Orthorhombic Fe12Al3Ga from first principles

Fe12Al3Ga was built from Fe3Ga (P63/mmc) by replacing 75% of the Ga by Al in an ordered pattern.

The geometry is from PBEsol (VASP, 450 eV cutoff) under symmetry constraints. Values from the machine-learned potential PET-OMat-S follow a separate relaxation.

Computing times, on virtual CPUs of a shared Intel Xeon server
Method | k-points | One run
PBEsol (VASP) | 7×7×7 | not given
PET-OMat-S | n/a | under 1 s on 1 CPU
PBEsol+DMFT (w2dynamics) | 8×8×8 | 18 min on 16 CPUs
One run is the wall time to compute the 16-atom cell from scratch, at fixed geometry with those k-points, plus any analysis of its bands, orbitals and charges, which differs between methods. DMFT's k-points and times are for primitive cells, which can have fewer atoms, and one run covers its bands and all the iterations of its loop.

The density of states is a broadened average over interpolated bands, and can be 20% or more from the value at the Fermi level itself. The spins were started parallel, and another order may lie lower.

Orthorhombic, Imm2 (No. 44), with a = 5.105 Å, b = 8.233 Å, c = 8.838 Å
Fe 4d (0, 0.250, 0.159), 2a (0, 0, 0.841), 2b (1/2, 0, 0.340), 4c (0.261, 0, 0.580), 4c (0.240, 0, 0.080), 8e (0.261, 0.250, 0.420)
Al 4d (0, 0.249, 2/3), 2b (0, 1/2, 1/3)
Ga 2a (0, 0, 0.333)

At 0 K, PET-OMat-S finds no imaginary vibration in a supercell of 32 atoms.

Formation energy (eV/atom): PBEsol gives −0.163, PET-OMat-S gives −0.163
Spin moment per atom (μB): PBEsol gives 1.59
Volume per atom (Å³): PBEsol gives 11.61, PET-OMat-S gives 12.13
Bulk modulus (GPa): PET-OMat-S gives 120
Density of states within 0.4 eV of E_F (states/eV per atom): PBEsol gives 0.88

It has no band gap in PBEsol, and the states at the Fermi level are mainly Fe d. Dynamical mean-field theory (PBEsol+DMFT in w2dynamics; U = 6.6 eV and J = 0.82 eV on Fe d) describes the paramagnet at 600 K. Such results depend on U and J. The paramagnet is a metal whose quasiparticles are damped, so its mass enhancement is rough. It has a mass enhancement of 3.5 and unscreened d moments of up to 1.4 μB.